Trigonal Al4Te2SeS from first principles

This crystal was derived from In4Te2SeS (P3m1; itself made from InSe by substitution) by replacing In by Al.

Method
Structure relaxed by PBE+D3(BJ) in the program GPAW. Also run on that structure: the hybrid HSEsol (VASP) and r2SCAN+D4 (VASP). Relaxed separately: the machine-learned potential SevenNet-l3i5+D3(BJ).

Computing times, on virtual CPUs of a shared server
Method | k-points | One run
PBE+D3(BJ) (GPAW) | 7×7×2 | 58 s on 2 CPUs
r2SCAN+D4 (VASP) | 7×7×2 | not given
HSEsol (VASP) | 4×4×1 | not given
SevenNet-l3i5+D3(BJ) | n/a | under 1 s on 1 CPU
One run is the wall time to compute the 8-atom cell from scratch, at fixed geometry with those k-points, plus any analysis of its bands, orbitals and charges, which differs between methods.

Spin-orbit coupling is left out of the properties listed below, though the crystal holds Te. The formation energy's elemental references include the S8 molecule.

Structure
The crystal is trigonal (P3m1). Its primitive cell in extended XYZ format, in Å:
8
Lattice="3.8566 0 0 -1.9283 3.3399 0 0 0 16.5228" pbc="T T T"
S 0 2.227 10.041
Se 1.928 1.113 1.707
Al 0 2.227 5.379
Al 1.928 1.113 13.514
Al 1.928 1.113 10.959
Al 0 2.227 2.826
Te 1.928 1.113 6.765
Te 0 2.227 14.9

Properties
Property | Method and value
Band gap (eV) | PBE+D3(BJ) gives 0.90, HSEsol gives 1.47, r2SCAN+D4 gives 1.19
Formation energy (eV/atom) | PBE+D3(BJ) gives −0.478, SevenNet-l3i5+D3(BJ) gives −0.479
Volume per atom (Å³) | PBE+D3(BJ) gives 26.60, SevenNet-l3i5+D3(BJ) gives 27.76
Bulk modulus (GPa) | SevenNet-l3i5+D3(BJ) gives 26
Harmonic-mean electron mass (m_e) | PBE+D3(BJ) gives 0.437
Harmonic-mean hole mass (m_e) | PBE+D3(BJ) gives 0.39

In PBE+D3(BJ) the gap is indirect; the valence edge is mainly Te p, S p and Se p.

Stability
At 0 K, SevenNet-l3i5+D3(BJ) finds no imaginary vibration in a supercell of 32 atoms.